Relaxed structures: In5NP2As2

One point defect at a time was put into In5NP2As2: As-on-P antisite (site 2 of 2); In vacancy (site 3 of 5); In interstitial. The perfect cell has 30 atoms. Its lattice was held, and the atoms relaxed.

A neutral As-on-P antisite (site 2 of 2) in In5NP2As2 (Cm), 30-atom cell, relaxed in r2SCAN:
30
Lattice="6.7916 -6.1635 -0.0409 6.7916 6.1635 -0.0409 -4.9922 0 8.7431" pbc="T T T"
P 7.301 -4.109 1.143
P 7.319 0.002 1.16
P 7.319 4.107 1.16
In 9.899 0.01 1.318
In 3.107 -2.064 1.359
In 3.074 2.055 1.369
As 3.696 -0.005 2.844
As 3.696 4.114 2.844
As 3.703 -4.109 2.866
In 6.244 -4.109 3.443
In 6.233 -0.002 3.448
In 6.233 4.111 3.448
As 6.799 -2.053 4.937
As 6.821 2.055 4.929
As 0.007 -0.002 4.978
In 2.598 -0.05 5.215
In 2.598 4.159 5.215
In 2.616 -4.109 5.251
P 3.111 -2.064 6.664
P -3.681 0.009 6.705
As 3.104 2.055 6.661
In 5.598 -2.054 7.283
In -1.194 -0.001 7.324
In 5.649 2.055 7.286
N 6.097 -0.007 8.227
N -0.694 -2.048 8.268
N -0.731 2.055 8.278
In 8.247 -0.013 8.613
In 1.456 -2.042 8.654
In 1.409 2.055 8.697

A neutral As-on-P antisite (site 2 of 2) in In5NP2As2 (Cm), 30-atom cell, relaxed in PBEsol:
30
Lattice="6.7631 -6.1383 -0.042 6.7631 6.1383 -0.042 -4.9729 0 8.7072" pbc="T T T"
P 7.27 -4.092 1.131
P 7.292 0.003 1.15
P 7.292 4.089 1.15
In 3.094 -2.057 1.349
In 9.857 0.011 1.307
In 3.057 2.046 1.36
As 3.682 -0.005 2.83
As 3.682 4.097 2.83
As 3.689 -4.092 2.855
In 6.224 -4.092 3.425
In 6.213 -0.003 3.429
In 6.213 4.095 3.429
As 6.771 -2.045 4.919
As 6.792 2.046 4.909
As 0.007 -0.001 4.961
In 2.608 -4.092 5.232
In 2.591 -0.053 5.194
In 2.591 4.145 5.194
P 3.093 -2.056 6.642
As 3.085 2.046 6.639
P -3.67 0.01 6.684
In 5.57 -2.046 7.255
In -1.193 0 7.297
In 5.623 2.046 7.257
N -0.696 -2.039 8.227
N 6.068 -0.007 8.185
N -0.735 2.046 8.239
In 1.444 -2.032 8.618
In 8.207 -0.014 8.576
In 1.393 2.046 8.665

A neutral In vacancy (site 3 of 5) in In5NP2As2 (Cm), 30-atom cell, spin-polarized, relaxed in r2SCAN:
29
Lattice="6.7916 -6.1635 -0.0409 6.7916 6.1635 -0.0409 -4.9922 0 8.7431" pbc="T T T"
P 7.251 -4.118 1.11
P 7.251 4.118 1.11
P 7.178 0 1.201
In 9.778 0 1.305
In 3.03 -2.047 1.418
In 3.03 2.047 1.418
As 3.666 -4.131 2.847
As 3.666 4.131 2.847
As 3.564 0 3.094
In 6.203 -4.642 3.439
In 6.203 4.642 3.439
In 6.165 0 3.556
As 6.673 -2.302 4.85
As 6.673 2.302 4.85
In 2.472 -4.039 5.184
In 2.472 4.039 5.184
As 2.287 0 5.322
P 9.83 0 6.486
P 3.013 -1.893 6.588
P 3.013 1.893 6.588
In 5.554 -2.031 7.249
In 5.554 2.031 7.249
In -1.228 0 7.305
N 6.022 0 8.199
N -0.812 -2.088 8.286
N -0.812 2.088 8.286
In 8.215 0 8.524
In 1.347 -2.034 8.659
In 1.347 2.034 8.659

A neutral In vacancy (site 3 of 5) in In5NP2As2 (Cm), 30-atom cell, spin-polarized, relaxed in PBEsol:
29
Lattice="6.7631 -6.1383 -0.042 6.7631 6.1383 -0.042 -4.9729 0 8.7072" pbc="T T T"
P 7.222 -4.103 1.111
P 7.222 4.103 1.111
P 7.156 0 1.193
In 9.745 0 1.298
In 3.021 -2.03 1.403
In 3.021 2.03 1.403
As 3.678 -4.108 2.831
As 3.678 4.108 2.831
As 3.516 0 3.086
In 6.205 -4.627 3.445
In 6.205 4.627 3.445
In 6.121 0 3.528
As 6.639 -2.29 4.822
As 6.639 2.29 4.822
In 2.464 -4.014 5.152
In 2.464 4.014 5.152
As 2.224 0 5.313
P 9.783 0 6.443
P 2.992 -1.892 6.569
P 2.992 1.892 6.569
In 5.528 -2.022 7.215
In 5.528 2.022 7.215
In -1.269 0 7.322
N -0.806 -2.048 8.227
N 5.998 0 8.157
N -0.806 2.048 8.227
In 8.18 0 8.488
In 1.348 -2.027 8.622
In 1.348 2.027 8.622

A neutral In interstitial in In5NP2As2 (Cm), 30-atom cell, relaxed in r2SCAN:
31
Lattice="6.7916 -6.1635 -0.0409 6.7916 6.1635 -0.0409 -4.9922 0 8.7431" pbc="T T T"
P 7.329 4.031 0.916
P 7.519 -4.096 0.965
P 7.426 -0.019 1.014
In 3.277 2.033 1.122
In 3.093 -2.125 1.295
In 9.967 0.146 1.394
As 3.668 -0.014 2.691
As 3.753 4.086 2.674
As 3.803 -4.028 2.894
In 6.414 -4.106 3.21
In 6.198 -0.066 3.216
In 6.294 4.078 3.221
As 6.67 1.995 4.737
As 6.825 -2.046 4.789
As 0.035 -0.053 4.798
In 2.625 4.038 5.049
In 2.427 -4.152 5.099
In 2.635 -0.06 5.074
In 5.302 -3.811 6.266
P 3.111 -2.108 6.479
P -3.642 -0.067 6.506
P 3.151 2.004 6.465
In -1.151 -0.478 7.174
In 5.617 2.131 7.151
In 5.798 -1.449 7.632
N -0.599 1.428 8.109
N -0.611 -2.22 8.256
N 6.255 0.492 8.356
In 1.493 1.93 8.418
In 1.57 -2.08 8.526
In 8.414 0.058 8.498

A neutral In interstitial in In5NP2As2 (Cm), 30-atom cell, relaxed in PBEsol:
31
Lattice="6.7631 -6.1383 -0.042 6.7631 6.1383 -0.042 -4.9729 0 8.7072" pbc="T T T"
P 7.495 -4.087 0.942
P 7.301 4.007 0.901
P 7.402 -0.006 1.007
In 3.266 2.058 1.074
In 3.082 -2.128 1.308
In 9.935 0.169 1.391
As 3.64 0.012 2.657
As 3.715 4.081 2.663
As 3.827 -4.002 2.919
In 6.452 -4.042 3.206
In 6.162 -0.079 3.196
In 6.253 4.092 3.191
As 6.584 2.001 4.702
As 6.796 -2.001 4.847
As 0.044 -0.039 4.793
In 2.63 4.043 5.047
In 2.357 -4.113 5.068
In 2.647 -0.057 5.055
In 5.239 -3.889 6.136
P 3.142 2.002 6.444
P 3.133 -2.103 6.459
P -3.612 -0.031 6.487
In 5.593 2.098 7.136
In -1.136 -0.507 7.171
In 5.729 -1.528 7.63
N -0.605 1.436 8.034
N -0.594 -2.24 8.244
N 6.219 0.442 8.307
In 1.474 1.926 8.369
In 1.579 -2.065 8.491
In 8.365 0.041 8.454
